LuMn2AlAs (I4mm)

This crystal was derived from GdMn2AlAs (I4mm; itself made from GdMn2Ge2 by substitution) by replacing Gd by Lu.

VASP relaxed the cell in PBEsol, with PBE PAW potentials (Al, Mn_pv, As, Lu_3), a 500 eV cutoff, Gaussian smearing of 0.1 eV. That geometry also served for r2SCAN (VASP). A copy was also relaxed with the machine-learned potential SevenNet-0.

Computing times, on virtual CPUs of a shared server
Method | k-points | One run
PBEsol (VASP) | 10×10×10 | 76 s on 6 CPUs
r2SCAN (VASP) | 10×10×10 | 2 min on 8 CPUs
SevenNet-0 | n/a | under 1 s on 1 CPU
One run is the wall time to compute the 5-atom cell from scratch, at fixed geometry with those k-points, plus any analysis of its bands, orbitals and charges, which differs between methods.

The density of states is a broadened average over interpolated bands, and can be 20% or more from the value at the Fermi level itself. The formation energy's elemental references include antiferromagnetic fcc Mn. Bulk LuMn2AlAs was computed with parallel spins. At its relaxed geometry under PBEsol, the lower of two antiparallel starts ends within 15 meV per magnetic atom, so the true order is left open.

data_LuMn2AlAs
_symmetry_space_group_name_H-M 'I4mm'
_symmetry_Int_Tables_number 107
_cell_length_a 3.851
_cell_length_b 3.851
_cell_length_c 10.644
_cell_angle_alpha 90
_cell_angle_beta 90
_cell_angle_gamma 90
loop_
_atom_site_label
_atom_site_fract_x
_atom_site_fract_y
_atom_site_fract_z
Al1 0 0 0.6171
Mn1 0 0.5 0.2505
As1 0 0 0.3837
Lu1 0 0 0.9982

Formation energy (eV/atom): PBEsol gives −0.432, SevenNet-0 gives −0.483
Spin moment per atom (μB): PBEsol gives 0.76, r2SCAN gives 0.95
Volume per atom (Å³): PBEsol gives 15.79, SevenNet-0 gives 16.25
Bulk modulus (GPa): SevenNet-0 gives 92
Density of states at E_F (states/eV per atom): PBEsol gives 0.60, r2SCAN gives 0.54

It has no band gap in PBEsol, and the states at the Fermi level are mainly Mn d.

At 0 K, SevenNet-0 finds no imaginary vibration in a supercell of 40 atoms.